Relaxed structures: SnPtS2Se2

The amount of Ga in SnPtS2Se2 was varied, by putting it in place of one Sn atom in cells of 48 and 24 atoms. In each cell the atoms and the lattice relaxed.

SnPtS2Se2 (C2), relaxed in r2SCAN (our DFT code):
{"group": "C2", "cell": {"a": 8.353, "b": 8.719, "c": 4.998, "beta": 121.5}, "sites": [["Pt", "2b", 0, 0.7555, 0.5], ["S", "4c", 0.243, 0.2928, 0.996], ["Se", "4c", 0.2171, 0.6576, 0.3537], ["Sn", "2a", 0, 0.0937, 0]]}

SnPtS2Se2 (C2), relaxed in N12 (VASP):
{"group": "C2", "cell": {"a": 8.315, "b": 8.79, "c": 4.939, "beta": 121.32}, "sites": [["Pt", "2b", 0, 0.757, 0.5], ["S", "4c", 0.2434, 0.2909, 0.998], ["Se", "4c", 0.2159, 0.6586, 0.3521], ["Sn", "2a", 0, 0.0941, 0]]}

SnPtS2Se2 (C2), relaxed in r2SCAN+rVV10+SOC (our DFT code):
{"group": "C2", "cell": {"a": 8.343, "b": 8.291, "c": 4.982, "beta": 121.81}, "sites": [["Pt", "2b", 0, 0.7612, 0.5], ["S", "4c", 0.2402, 0.2977, 0.9909], ["Se", "4c", 0.2155, 0.6544, 0.3532], ["Sn", "2a", 0, 0.0848, 0]]}

SnPtS2Se2 (C2), relaxed in HSE06 (our DFT code):
{"group": "C2", "cell": {"a": 8.303, "b": 9.267, "c": 4.957, "beta": 121.0}, "sites": [["Pt", "2b", 0, 0.7511, 0.5], ["S", "4c", 0.244, 0.2873, 0.9994], ["Se", "4c", 0.2182, 0.6613, 0.351], ["Sn", "2a", 0, 0.1017, 0]]}

Ga substituting for Sn in SnPtS2Se2 (C2), 12.5% Ga, relaxed in r2SCAN (our DFT code):
{"group": "C2", "cell": {"a": 14.285, "b": 17.129, "c": 11.799, "beta": 122.11}, "sites": [["Ga", "2a", 0, 0.0743, 0], ["Pt", "2b", 0, 0.1255, 0.5], ["Pt", "2b", 0, 0.6208, 0.5], ["Pt", "4c", 0.1249, 0.3768, 0.2491], ["Pt", "4c", 0.1266, 0.8789, 0.2512], ["Pt", "4c", 0.2469, 0.1243, 0.9985], ["S", "4c", 0.0595, 0.149, 0.8708], ["S", "4c", 0.0624, 0.9026, 0.8761], ["S", "4c", 0.0629, 0.6431, 0.8755], ["S", "4c", 0.065, 0.3962, 0.8744], ["S", "4c", 0.1831, 0.3971, 0.6226], ["S", "4c", 0.1852, 0.8973, 0.627], ["S", "4c", 0.1894, 0.6435, 0.6244], ["S", "4c", 0.19, 0.1459, 0.6256], ["Se", "4c", 0.0166, 0.5732, 0.3174], ["Se", "4c", 0.0207, 0.0776, 0.32], ["Se", "4c", 0.1068, 0.3268, 0.4301], ["Se", "4c", 0.107, 0.8294, 0.4314], ["Se", "4c", 0.1431, 0.831, 0.0683], ["Se", "4c", 0.1442, 0.3277, 0.0686], ["Se", "4c", 0.2171, 0.0775, 0.1718], ["Se", "4c", 0.2315, 0.5766, 0.1811], ["Sn", "2a", 0, 0.5448, 0], ["Sn", "4c", 0.1226, 0.8002, 0.7526], ["Sn", "4c", 0.1258, 0.2967, 0.7501], ["Sn", "4c", 0.2489, 0.5457, 0.4995]]}

Ga substituting for Sn in SnPtS2Se2 (C2), 12.5% Ga, relaxed in PBEsol (our DFT code):
{"group": "C2", "cell": {"a": 14.242, "b": 15.831, "c": 11.739, "beta": 122.63}, "sites": [["Ga", "2a", 0, 0.0511, 0], ["Pt", "2b", 0, 0.1336, 0.5], ["Pt", "2b", 0, 0.6301, 0.5], ["Pt", "4c", 0.1246, 0.3836, 0.2488], ["Pt", "4c", 0.1307, 0.8848, 0.2539], ["Pt", "4c", 0.2444, 0.1293, 0.9966], ["S", "4c", 0.0538, 0.146, 0.872], ["S", "4c", 0.0584, 0.9127, 0.8779], ["S", "4c", 0.0641, 0.6506, 0.8786], ["S", "4c", 0.0669, 0.4009, 0.8746], ["S", "4c", 0.1771, 0.3978, 0.6186], ["S", "4c", 0.1839, 0.9027, 0.6264], ["S", "4c", 0.1919, 0.1508, 0.6257], ["S", "4c", 0.192, 0.6496, 0.6301], ["Se", "4c", 0.0159, 0.5758, 0.3175], ["Se", "4c", 0.0187, 0.072, 0.3219], ["Se", "4c", 0.1085, 0.3204, 0.4273], ["Se", "4c", 0.1089, 0.8274, 0.4314], ["Se", "4c", 0.1422, 0.831, 0.0683], ["Se", "4c", 0.1423, 0.3252, 0.0685], ["Se", "4c", 0.2245, 0.0712, 0.1746], ["Se", "4c", 0.2341, 0.5735, 0.1821], ["Sn", "2a", 0, 0.5382, 0], ["Sn", "4c", 0.1226, 0.795, 0.7549], ["Sn", "4c", 0.1259, 0.2857, 0.7527], ["Sn", "4c", 0.248, 0.5373, 0.4998]]}

Ga substituting for Sn in SnPtS2Se2 (C2), 12.5% Ga, relaxed in N12 (VASP):
{"group": "C2", "cell": {"a": 14.211, "b": 17.534, "c": 11.719, "beta": 122.55}, "sites": [["Ga", "2a", 0, 0.0917, 0], ["Pt", "2b", 0, 0.1256, 0.5], ["Pt", "2b", 0, 0.6163, 0.5], ["Pt", "4c", 0.1249, 0.3771, 0.2486], ["Pt", "4c", 0.1253, 0.8793, 0.2508], ["Pt", "4c", 0.2473, 0.1268, 0.9991], ["S", "4c", 0.061, 0.1539, 0.869], ["S", "4c", 0.062, 0.6392, 0.8742], ["S", "4c", 0.0642, 0.8978, 0.8746], ["S", "4c", 0.0652, 0.3938, 0.8744], ["S", "4c", 0.1849, 0.3983, 0.6241], ["S", "4c", 0.185, 0.895, 0.6282], ["S", "4c", 0.1891, 0.6383, 0.6215], ["S", "4c", 0.1902, 0.1439, 0.6247], ["Se", "4c", 0.0153, 0.5696, 0.3165], ["Se", "4c", 0.0198, 0.0802, 0.319], ["Se", "4c", 0.1072, 0.3303, 0.4309], ["Se", "4c", 0.1083, 0.8297, 0.432], ["Se", "4c", 0.1419, 0.8305, 0.069], ["Se", "4c", 0.1434, 0.3273, 0.0688], ["Se", "4c", 0.2135, 0.0797, 0.168], ["Se", "4c", 0.2314, 0.5786, 0.1798], ["Sn", "2a", 0, 0.5437, 0], ["Sn", "4c", 0.1227, 0.7985, 0.7512], ["Sn", "4c", 0.126, 0.2992, 0.747], ["Sn", "4c", 0.2492, 0.0443, 0.5008]]}

Ga substituting for Sn in SnPtS2Se2 (C2), 12.5% Ga, relaxed in HSE06 (our DFT code) (doubtful: it relaxed to a cell whose proportions differ from the given one's by over 8%):
{"group": "C2", "cell": {"a": 14.274, "b": 18.319, "c": 11.693, "beta": 122.32}, "sites": [["Ga", "2a", 0, 0.0882, 0], ["Pt", "2b", 0, 0.1237, 0.5], ["Pt", "2b", 0, 0.6147, 0.5], ["Pt", "4c", 0.1249, 0.3753, 0.249], ["Pt", "4c", 0.1254, 0.8774, 0.2507], ["Pt", "4c", 0.248, 0.1248, 0.9996], ["S", "4c", 0.0613, 0.6381, 0.8743], ["S", "4c", 0.062, 0.1521, 0.8695], ["S", "4c", 0.0639, 0.8966, 0.874], ["S", "4c", 0.0649, 0.3926, 0.8733], ["S", "4c", 0.1848, 0.3965, 0.625], ["S", "4c", 0.1854, 0.8944, 0.6288], ["S", "4c", 0.1885, 0.6374, 0.622], ["S", "4c", 0.19, 0.1422, 0.6236], ["Se", "4c", 0.0163, 0.5711, 0.3156], ["Se", "4c", 0.0181, 0.0814, 0.3159], ["Se", "4c", 0.1076, 0.3314, 0.4329], ["Se", "4c", 0.1079, 0.8318, 0.4336], ["Se", "4c", 0.1421, 0.8318, 0.0672], ["Se", "4c", 0.1429, 0.329, 0.067], ["Se", "4c", 0.2158, 0.0806, 0.1719], ["Se", "4c", 0.2317, 0.5797, 0.1815], ["Sn", "2a", 0, 0.5465, 0], ["Sn", "4c", 0.1232, 0.8017, 0.7514], ["Sn", "4c", 0.1258, 0.3011, 0.7474], ["Sn", "4c", 0.2489, 0.0466, 0.5002]]}

Ga substituting for Sn in SnPtS2Se2 (C2), 25% Ga, relaxed in r2SCAN (our DFT code):
24
Lattice="-8.2218 0 1.4906 1.4873 0 -8.9409 -3.3673 -8.4231 -3.7252" pbc="T T T"
Se -2.475 -5.523 -11.026
Pt -8.428 -6.376 -9.305
Se -6.143 -5.544 -9.11
S -0.595 -2.464 -8.597
Sn -2.624 -4.992 -8.196
S -4.647 -6.71 -7.858
S -4.652 -2.464 -7.794
Ga -6.735 -1.167 -7.45
S -8.822 -6.71 -7.043
Se -3.228 -1.242 -6.528
Pt -0.93 -2.036 -6.351
Se -7.326 -5.544 -5.79
Pt -5.041 -6.376 -5.596
Se -2.772 -5.523 -5.365
Se -6.855 -1.245 -4.779
S -1.294 -2.407 -4.081
Sn -3.367 -0.763 -3.725
S -5.44 -2.407 -3.369
S -5.396 -6.773 -3.334
Sn -7.478 -5.09 -2.98
S -9.561 -6.773 -2.626
Se -8.101 -1.245 -1.181
Pt -5.805 -2.036 -1.1
Se -3.506 -1.242 -0.922

Ga substituting for Sn in SnPtS2Se2 (C2), 25% Ga, relaxed in PBEsol (our DFT code):
24
Lattice="-8.1714 0 1.4932 1.4945 0 -8.8667 -3.3384 -7.8319 -3.6868" pbc="T T T"
Pt -8.362 -6.016 -9.195
Se -6.112 -5.101 -9.003
S -0.52 -2.324 -8.544
Sn -2.591 -4.498 -8.12
S -4.589 -6.295 -7.81
S -4.662 -2.324 -7.696
Ga -6.677 -0.829 -7.374
S -8.764 -6.295 -6.937
Se -3.174 -1.115 -6.49
Pt -0.902 -1.991 -6.295
Se -7.242 -5.101 -5.744
Pt -4.992 -6.016 -5.552
Se -2.756 -5.092 -5.297
Se -6.815 -1.109 -4.674
S -1.275 -2.34 -4.029
Sn -3.338 -0.619 -3.687
S -5.33 -6.397 -3.296
S -5.402 -2.34 -3.344
Sn -7.424 -4.645 -2.94
S -9.518 -6.397 -2.585
Se -3.921 -5.092 -2.076
Se -8.033 -1.109 -1.206
Pt -5.775 -1.991 -1.079
Se -3.503 -1.115 -0.884

Ga substituting for Sn in SnPtS2Se2 (C2), 25% Ga, relaxed in N12 (VASP):
24
Lattice="-8.1805 0 1.5101 1.5167 0 -8.8551 -3.3319 -8.5458 -3.6725" pbc="T T T"
Se -2.406 -5.623 -10.914
Pt -8.337 -6.494 -9.175
Se -6.075 -5.644 -8.979
S -0.567 -2.49 -8.503
Sn -2.574 -5.082 -8.1
S -4.578 -6.797 -7.753
S -4.58 -2.49 -7.697
Ga -6.664 -1.238 -7.345
S -8.749 -6.797 -6.937
Se -3.174 -1.262 -6.457
Pt -0.897 -2.069 -6.28
Se -7.253 -5.644 -5.711
Pt -4.991 -6.494 -5.515
Se -2.741 -5.623 -5.286
Se -6.795 -1.271 -4.707
S -1.282 -2.398 -4.036
Sn -3.332 -0.748 -3.672
S -5.371 -6.843 -3.276
S -5.381 -2.398 -3.309
Sn -7.422 -5.156 -2.917
S -9.474 -6.843 -2.559
Pt -5.767 -2.069 -1.065
Se -8.049 -1.271 -1.127
Se -3.49 -1.262 -0.888

Ga substituting for Sn in SnPtS2Se2 (C2), 25% Ga, relaxed in r2SCAN+rVV10+SOC (our DFT code):
24
Lattice="-8.1882 0 1.4619 1.4602 0 -8.8846 -3.364 -8.0502 -3.7114" pbc="T T T"
Se -2.487 -5.241 -10.972
Pt -8.424 -6.125 -9.265
Se -6.152 -5.265 -9.069
S -0.577 -2.377 -8.569
Sn -2.634 -4.702 -8.154
S -4.642 -6.445 -7.846
S -4.69 -2.377 -7.739
Ga -6.728 -0.977 -7.423
S -8.814 -6.445 -7
Se -3.224 -1.173 -6.506
Pt -0.937 -1.999 -6.315
Se -7.304 -5.265 -5.777
Pt -5.032 -6.125 -5.581
Se -2.78 -5.241 -5.336
Se -6.85 -1.163 -4.74
S -1.3 -2.364 -4.038
Sn -3.364 -0.696 -3.711
S -5.428 -2.364 -3.385
S -5.369 -6.524 -3.315
Sn -7.458 -4.824 -2.98
S -9.547 -6.524 -2.646
Se -8.066 -1.163 -1.221
Pt -5.791 -1.999 -1.108
Se -3.504 -1.173 -0.916

Ga substituting for Sn in SnPtS2Se2 (C2), 25% Ga, relaxed in HSE06 (our DFT code):
24
Lattice="-8.1988 0 1.5431 1.5432 0 -8.9249 -3.3278 -8.7974 -3.6909" pbc="T T T"
Se -2.396 -5.81 -10.99
Pt -8.329 -6.655 -9.219
Se -6.046 -5.833 -9.025
S -0.543 -2.544 -8.565
Sn -2.556 -5.251 -8.153
S -4.562 -6.976 -7.795
S -4.569 -2.544 -7.742
Ga -6.656 -1.253 -7.382
S -8.749 -6.976 -6.968
Se -3.175 -1.326 -6.501
Pt -0.883 -2.111 -6.328
Se -7.265 -5.833 -5.738
Pt -4.982 -6.655 -5.544
Se -2.716 -5.81 -5.317
Se -6.79 -1.319 -4.69
S -1.273 -2.446 -4.068
Sn -3.328 -0.787 -3.691
S -5.364 -7.039 -3.293
S -5.382 -2.446 -3.314
Sn -7.427 -5.36 -2.919
S -9.491 -7.039 -2.546
Pt -5.773 -2.111 -1.054
Se -8.064 -1.319 -1.149
Se -3.481 -1.326 -0.88
